Relaxed structures: GaNbO4

The crystal structure of GaNbO4 was changed from C2/m to P2/c, Pnc2 or I-4. The composition was held, and the atoms and the lattice relaxed within each structure's symmetry.

GaNbO4 (C2/m), relaxed in optPBE-vdW (VASP):
{"group": "C2/m", "cell": {"a": 12.681, "b": 3.819, "c": 6.712, "beta": 107.93}, "sites": [["Ga", "4i", 0.1963, 0, 0.314], ["Nb", "4i", 0.1028, 0, 0.7315], ["O", "4i", 0.0538, 0, 0.3653], ["O", "4i", 0.1367, 0.5, 0.702], ["O", "4i", 0.1367, 0, 0.0139], ["O", "4i", 0.2419, 0.5, 0.3536]]}

GaNbO4 (C2/m), relaxed in r2SCAN+rVV10 (our DFT code):
{"group": "C2/m", "cell": {"a": 12.46, "b": 3.787, "c": 6.608, "beta": 107.91}, "sites": [["Ga", "4i", 0.1976, 0, 0.3161], ["Nb", "4i", 0.1036, 0, 0.7321], ["O", "4i", 0.0546, 0, 0.3656], ["O", "4i", 0.1378, 0.5, 0.7015], ["O", "4i", 0.1378, 0, 0.0165], ["O", "4i", 0.2407, 0.5, 0.3542]]}

GaNbO4 (P2/c), relaxed in optPBE-vdW (VASP):
{"group": "P2/c", "cell": {"a": 4.651, "b": 5.658, "c": 5.015, "beta": 90.6}, "sites": [["Ga", "2e", 0, 0.1658, 0.75], ["Nb", "2f", 0.5, 0.318, 0.25], ["O", "4g", 0.2303, 0.1149, 0.4199], ["O", "4g", 0.2725, 0.3863, 0.9218]]}

GaNbO4 (P2/c), relaxed in r2SCAN+rVV10 (our DFT code):
{"group": "P2/c", "cell": {"a": 4.603, "b": 5.556, "c": 4.938, "beta": 91.0}, "sites": [["Ga", "2e", 0, 0.1661, 0.75], ["Nb", "2f", 0.5, 0.3143, 0.25], ["O", "4g", 0.2289, 0.1125, 0.4232], ["O", "4g", 0.271, 0.3872, 0.9204]]}

GaNbO4 (Pnc2), relaxed in optPBE-vdW (VASP):
{"group": "Pnc2", "cell": {"a": 4.985, "b": 4.693, "c": 5.666}, "sites": [["Ga", "2a", 0, 0, 0.0008], ["Nb", "2b", 0.5, 0, 0.363], ["O", "4c", 0.181, 0.2276, 0.2793], ["O", "4c", 0.3278, 0.7264, 0.5563]]}

GaNbO4 (Pnc2), relaxed in r2SCAN+rVV10 (our DFT code):
{"group": "Pnc2", "cell": {"a": 4.899, "b": 4.653, "c": 5.554}, "sites": [["Ga", "2a", 0, 0, 0.9985], ["Nb", "2b", 0.5, 0, 0.3668], ["O", "4c", 0.1814, 0.2306, 0.277], ["O", "4c", 0.324, 0.7238, 0.5579]]}

GaNbO4 (I-4), relaxed in r2SCAN (our DFT code):
{"group": "I-4", "cell": {"a": 5.957, "c": 8.43}, "sites": [["Ga", "2a", 0, 0, 0], ["Nb", "2d", 0, 0.5, 0.75], ["O", "8g", 0.0109, 0.2488, 0.8756]]}

GaNbO4 (I-4), relaxed in optPBE-vdW (VASP):
{"group": "I-4", "cell": {"a": 5.751, "c": 8.461}, "sites": [["Ga", "2a", 0, 0, 0], ["Nb", "2d", 0, 0.5, 0.75], ["O", "8g", 0.0841, 0.2494, 0.875]]}

GaNbO4 (I-4), relaxed in r2SCAN+rVV10 (our DFT code):
{"group": "I-4", "cell": {"a": 5.811, "c": 8.385}, "sites": [["Ga", "2a", 0, 0, 0], ["Nb", "2d", 0, 0.5, 0.75], ["O", "8g", 0.0609, 0.2486, 0.8756]]}
